Relaxed structures: Ni6AgIn4Bi

In Ni6AgIn4Bi, one Ni atom in 18 (site 1 of 2) was replaced by Co or Au. All runs used one cell of 36 atoms, in which the atoms and the lattice relaxed.

Ni6AgIn4Bi (Imm2), relaxed in r2SCAN:
{"group": "Imm2", "cell": {"a": 5.223, "b": 8.771, "c": 8.972}, "sites": [["Ag", "2a", 0, 0, 0.3138], ["Bi", "2a", 0, 0, 0.6447], ["In", "2b", 0, 0.5, 0.3405], ["In", "2b", 0, 0.5, 0.6864], ["In", "4d", 0, 0.2392, 0.0028], ["Ni", "4d", 0, 0.2583, 0.4994], ["Ni", "8e", 0.2495, 0.2565, 0.2526]]}

Ni6AgIn4Bi (Imm2), relaxed in PBEsol:
{"group": "Imm2", "cell": {"a": 5.198, "b": 8.722, "c": 8.92}, "sites": [["Ag", "2a", 0, 0, 0.6855], ["Bi", "2a", 0, 0, 0.3559], ["In", "2b", 0, 0.5, 0.3131], ["In", "2b", 0, 0.5, 0.6601], ["In", "4d", 0, 0.2377, 0.9971], ["Ni", "4d", 0, 0.2579, 0.5009], ["Ni", "8e", 0.2493, 0.2561, 0.7473]]}

Ni6AgIn4Bi (Imm2), relaxed in HSE06:
{"group": "Imm2", "cell": {"a": 5.247, "b": 8.728, "c": 8.983}, "sites": [["Ag", "2a", 0, 0, 0.3124], ["Bi", "2a", 0, 0, 0.6442], ["In", "2b", 0, 0.5, 0.3411], ["In", "2b", 0, 0.5, 0.6872], ["In", "4d", 0, 0.2388, 0.0031], ["Ni", "4d", 0, 0.2575, 0.5003], ["Ni", "8e", 0.2488, 0.2413, 0.7521]]}

Ni6AgIn4Bi (Imm2), relaxed in HSEsol:
{"group": "Imm2", "cell": {"a": 5.186, "b": 8.626, "c": 8.875}, "sites": [["Ag", "2a", 0, 0, 0.688], ["Bi", "2a", 0, 0, 0.3561], ["In", "2b", 0, 0.5, 0.3125], ["In", "2b", 0, 0.5, 0.6586], ["In", "4d", 0, 0.2383, 0.9968], ["Ni", "4d", 0, 0.2571, 0.4999], ["Ni", "8e", 0.2488, 0.2414, 0.2479]]}

Co substituting for Ni (site 1 of 2) in Ni6AgIn4Bi (Imm2), 1 in 18, relaxed in r2SCAN:
36
Lattice="0 -8.7546 0.0014 0 -0.0014 9.0045 -7.815 4.3766 4.5016" pbc="T T T"
Ag -2.609 -4.38 1.669
Ni -1.309 -6.626 2.226
Ni -1.304 -2.131 2.234
In -0.001 -4.379 2.83
Bi -5.21 -0.016 3.206
In -2.601 -6.48 4.483
In -2.617 -2.287 4.476
Ni -0.006 -2.259 4.51
Co -5.21 -2.242 4.506
Ni -5.21 2.247 4.511
In -5.21 -4.374 5.915
In -0.003 -4.38 5.927
Ag -5.21 0.006 6.169
Ni -3.913 -6.503 6.738
Ni -1.301 -6.509 6.737
Ni -6.502 -2.241 6.721
Ni -3.918 -2.241 6.721
Ni -1.296 -2.249 6.728
Ni -6.507 2.251 6.737
In -2.604 -0.003 7.332
Bi -7.811 -4.374 7.703
Bi -2.609 -4.374 7.703
Ni -2.599 -6.637 9.013
Ni -7.812 -2.122 9.01
In -5.21 -2.093 8.976
Ni -2.608 -2.122 9.01
In -0.004 -2.103 8.984
In -5.21 2.101 8.987
In -2.602 -0.003 10.429
Ag -7.811 4.373 10.672
Ni -6.516 -2.132 11.225
Ni -3.904 -2.132 11.225
Ni -6.513 2.121 11.242
Ni -3.907 2.121 11.242
In -5.21 -4.371 11.866
In -7.803 -2.288 13.48

Co substituting for Ni (site 1 of 2) in Ni6AgIn4Bi (Imm2), 1 in 18, relaxed in PBEsol:
36
Lattice="0 -8.7088 0.0004 0 -0.0004 8.9517 -7.7764 4.3542 4.4757" pbc="T T T"
Ag -2.596 -4.356 1.652
Ni -1.303 -6.588 2.212
Ni -1.298 -2.123 2.219
In -0.001 -4.356 2.81
Bi -5.184 -0.013 3.191
In -2.603 -2.285 4.449
In -2.589 -6.435 4.455
Co -5.184 -2.227 4.483
Ni -0.006 -2.244 4.486
Ni -5.184 2.233 4.487
In -5.184 -4.351 5.884
In -0.003 -4.357 5.897
Ag -5.184 0.006 6.127
Ni -3.895 -6.471 6.697
Ni -1.294 -6.478 6.695
Ni -6.469 -2.226 6.681
Ni -3.9 -2.226 6.681
Ni -1.289 -2.234 6.688
Ni -6.474 2.237 6.696
In -2.591 -0.002 7.285
Bi -7.772 -4.351 7.663
Bi -2.596 -4.351 7.663
In -5.184 -2.072 8.923
In -0.003 -2.081 8.93
In -5.184 2.082 8.933
Ni -2.586 -6.598 8.962
Ni -7.774 -2.113 8.96
Ni -2.594 -2.113 8.96
In -2.589 -0.002 10.372
Ag -7.773 4.352 10.603
Ni -6.484 -2.123 11.16
Ni -3.885 -2.123 11.16
Ni -6.483 2.115 11.174
Ni -3.886 2.115 11.174
In -5.184 -4.349 11.79
In -7.766 -2.286 13.4

Co substituting for Ni (site 1 of 2) in Ni6AgIn4Bi (Imm2), 1 in 18, relaxed in HSE06:
36
Lattice="0 -8.7091 0.0029 0 -0.003 9.0222 -7.8446 4.3531 4.5096" pbc="T T T"
Ag -2.619 -4.359 1.687
Ni -1.306 -6.613 2.231
Ni -1.3 -2.1 2.249
In 0 -4.355 2.829
Bi -5.23 -0.016 3.221
In -2.607 -6.449 4.492
In -2.629 -2.277 4.483
Co -5.23 -2.231 4.494
Ni -0.007 -2.239 4.512
Ni -5.23 2.227 4.515
In -0.002 -4.36 5.929
In -5.23 -4.348 5.917
Ag -5.23 0.003 6.19
Ni -1.309 -2.26 6.741
Ni -6.542 -2.248 6.735
Ni -3.918 -2.248 6.735
Ni -1.315 -6.456 6.762
Ni -3.921 -6.449 6.758
Ni -6.538 2.261 6.755
In -2.615 -0.002 7.338
Bi -7.837 -4.353 7.726
Bi -2.622 -4.353 7.726
Ni -2.608 -6.596 9.024
Ni -7.836 -2.12 9.019
In -5.23 -2.073 8.989
Ni -2.623 -2.12 9.019
In -0.008 -2.096 9.002
In -5.23 2.092 9.006
In -2.613 -0.007 10.438
Ag -7.84 4.348 10.706
Ni -6.534 -2.106 11.254
Ni -3.926 -2.106 11.254
Ni -6.53 2.085 11.271
Ni -3.93 2.085 11.271
In -5.23 -4.353 11.885
In -7.831 -2.28 13.505

Co substituting for Ni (site 1 of 2) in Ni6AgIn4Bi (Imm2), 1 in 18, relaxed in HSEsol:
36
Lattice="0 -8.6097 0.0029 0 -0.003 8.9143 -7.7507 4.3034 4.4557" pbc="T T T"
Ag -2.587 -4.309 1.668
Ni -1.289 -6.535 2.205
Ni -1.286 -2.078 2.221
In 0 -4.305 2.792
Bi -5.167 -0.016 3.186
In -2.576 -6.367 4.438
In -2.598 -2.26 4.428
Co -5.167 -2.204 4.444
Ni -0.007 -2.212 4.459
Ni -5.167 2.2 4.462
In -5.167 -4.299 5.847
In -0.002 -4.309 5.857
Ag -5.167 0.003 6.117
Ni -3.874 -6.377 6.677
Ni -1.298 -6.384 6.679
Ni -6.462 -2.221 6.656
Ni -3.872 -2.221 6.656
Ni -1.294 -2.231 6.661
Ni -6.46 2.232 6.674
In -2.584 -0.002 7.247
Bi -7.745 -4.303 7.637
Bi -2.589 -4.303 7.637
Ni -2.576 -6.519 8.918
Ni -7.743 -2.097 8.912
Ni -2.591 -2.097 8.912
In -0.007 -2.063 8.893
In -5.167 -2.044 8.88
In -5.167 2.062 8.898
In -2.582 -0.006 10.312
Ag -7.747 4.298 10.579
Ni -6.455 -2.084 11.118
Ni -3.879 -2.084 11.118
Ni -6.452 2.063 11.136
Ni -3.882 2.063 11.136
In -5.167 -4.304 11.74
In -7.736 -2.263 13.342

Au substituting for Ni (site 1 of 2) in Ni6AgIn4Bi (Imm2), 1 in 18, relaxed in r2SCAN:
36
Lattice="0 -8.8419 0.0336 0 -0.0343 8.9702 -7.9185 4.4038 4.4683" pbc="T T T"
Ag -2.618 -4.413 1.703
Ni -1.306 -2.159 2.206
Ni -1.334 -6.689 2.256
In -0.005 -4.436 2.821
Bi -5.279 0.09 3.089
Bi -0.032 -0.015 3.204
Ni -0.021 -6.562 4.517
In -2.659 -6.529 4.477
Au -5.279 -2.369 4.516
In -2.535 -2.321 4.462
Ni -5.279 2.289 4.49
In -0.014 -4.44 5.94
In -5.279 -4.524 6.113
Ag -0.022 -8.851 6.204
Ag -5.279 -0.016 6.212
Ni -3.942 -6.633 6.73
Ni -1.334 -6.597 6.708
Ni -1.305 -2.285 6.725
Ni -6.616 2.209 6.696
Ni -6.644 -2.306 6.764
Ni -3.914 -2.306 6.764
In -2.634 -0.032 7.29
Bi -2.607 -4.453 7.706
In -5.279 2.056 8.919
In -0.105 -6.759 8.964
Ni -2.672 -6.75 8.996
Ni -2.618 -2.158 8.985
In -5.279 -2.139 8.953
Ni -7.886 2.092 8.962
In -2.625 -0.036 10.409
Ni -6.621 -2.189 11.172
Ni -3.937 -2.189 11.172
Ni -6.625 2.139 11.152
Ni -3.933 2.139 11.152
In -5.279 -4.521 11.659
In -7.899 2.279 13.413

Au substituting for Ni (site 1 of 2) in Ni6AgIn4Bi (Imm2), 1 in 18, relaxed in PBEsol:
36
Lattice="0 -8.7911 0.0339 0 -0.0347 8.9151 -7.8831 4.3782 4.4406" pbc="T T T"
Ag -2.606 -4.389 1.687
Ni -1.33 -6.649 2.242
Ni -1.301 -2.15 2.191
In -0.004 -4.41 2.798
Bi -5.255 0.087 3.077
Bi -0.033 -0.016 3.191
In -2.647 -6.476 4.449
In -2.524 -2.325 4.434
Ni -0.02 -6.529 4.492
Au -5.255 -2.347 4.489
Ni -5.255 2.274 4.465
In -0.014 -4.414 5.909
In -5.255 -4.494 6.081
Ag -0.022 -8.802 6.161
Ag -5.255 -0.017 6.167
Ni -3.926 -6.597 6.687
Ni -1.327 -6.563 6.665
Ni -6.614 -2.291 6.718
Ni -3.897 -2.291 6.718
Ni -1.298 -2.27 6.683
Ni -6.585 2.194 6.653
In -2.623 -0.032 7.239
Bi -2.595 -4.429 7.666
Ni -2.66 -6.708 8.944
In -0.103 -6.738 8.908
Ni -2.608 -2.151 8.932
In -5.255 -2.113 8.897
In -5.255 2.028 8.864
Ni -7.851 2.084 8.91
In -2.614 -0.036 10.35
Ni -6.594 -2.179 11.105
Ni -3.917 -2.179 11.105
Ni -6.595 2.128 11.085
Ni -3.916 2.128 11.085
In -5.255 -4.49 11.584
In -7.864 2.28 13.33

Au substituting for Ni (site 1 of 2) in Ni6AgIn4Bi (Imm2), 1 in 18, relaxed in HSE06:
36
Lattice="0 -8.7944 0.035 0 -0.0355 8.9732 -7.9644 4.3794 4.4691" pbc="T T T"
Ag -2.634 -4.389 1.719
Ni -1.301 -2.13 2.212
Ni -1.332 -6.671 2.264
In -0.005 -4.414 2.818
Bi -5.31 0.088 3.076
Bi -0.026 -0.015 3.205
In -2.674 -6.496 4.476
Ni -0.02 -6.539 4.515
Au -5.31 -2.332 4.52
In -2.546 -2.313 4.461
Ni -5.31 2.263 4.479
In -0.017 -4.417 5.941
In -5.31 -4.503 6.102
Ag -0.021 -8.804 6.224
Ag -5.31 -0.012 6.225
Ni -3.955 -6.581 6.737
Ni -1.353 -6.545 6.716
Ni -1.323 -2.292 6.733
Ni -6.665 2.213 6.702
Ni -6.683 -2.311 6.765
Ni -3.936 -2.311 6.765
In -2.65 -0.035 7.287
Bi -2.629 -4.43 7.709
In -5.31 2.04 8.917
Ni -2.685 -6.705 8.994
In -0.109 -6.728 8.965
Ni -2.634 -2.159 8.984
In -5.31 -2.128 8.953
Ni -7.934 2.09 8.959
In -2.637 -0.038 10.41
Ni -6.645 -2.16 11.183
Ni -3.974 -2.16 11.183
Ni -6.652 2.11 11.159
Ni -3.967 2.11 11.159
In -5.31 -4.498 11.667
In -7.945 2.263 13.414

Au substituting for Ni (site 1 of 2) in Ni6AgIn4Bi (Imm2), 1 in 18, relaxed in HSEsol:
36
Lattice="0 -8.6887 0.0359 0 -0.0364 8.8661 -7.8742 4.3261 4.4151" pbc="T T T"
Ag -2.604 -4.337 1.705
Ni -1.317 -6.591 2.238
Ni -1.287 -2.106 2.185
In -0.005 -4.361 2.781
Bi -5.249 0.085 3.038
Bi -0.026 -0.016 3.17
In -2.644 -6.413 4.423
In -2.517 -2.293 4.406
Ni -5.249 2.232 4.427
Ni -0.02 -6.464 4.463
Au -5.249 -2.3 4.466
In -0.019 -4.365 5.868
In -5.249 -4.449 6.028
Ag -0.021 -8.699 6.156
Ag -5.249 -0.013 6.159
Ni -1.338 -6.468 6.636
Ni -6.589 2.186 6.621
Ni -3.91 -6.503 6.657
Ni -6.609 -2.284 6.684
Ni -3.89 -2.284 6.684
Ni -1.308 -2.265 6.653
In -2.62 -0.035 7.197
Bi -2.599 -4.379 7.621
In -5.249 -2.098 8.845
In -5.249 2.008 8.809
In -0.108 -6.656 8.857
Ni -2.654 -6.622 8.889
Ni -2.604 -2.138 8.878
Ni -7.845 2.067 8.853
In -2.606 -0.039 10.283
Ni -6.571 -2.135 11.049
Ni -3.928 -2.135 11.049
Ni -6.577 2.084 11.026
Ni -3.922 2.084 11.026
In -5.249 -4.444 11.524
In -7.855 2.239 13.253
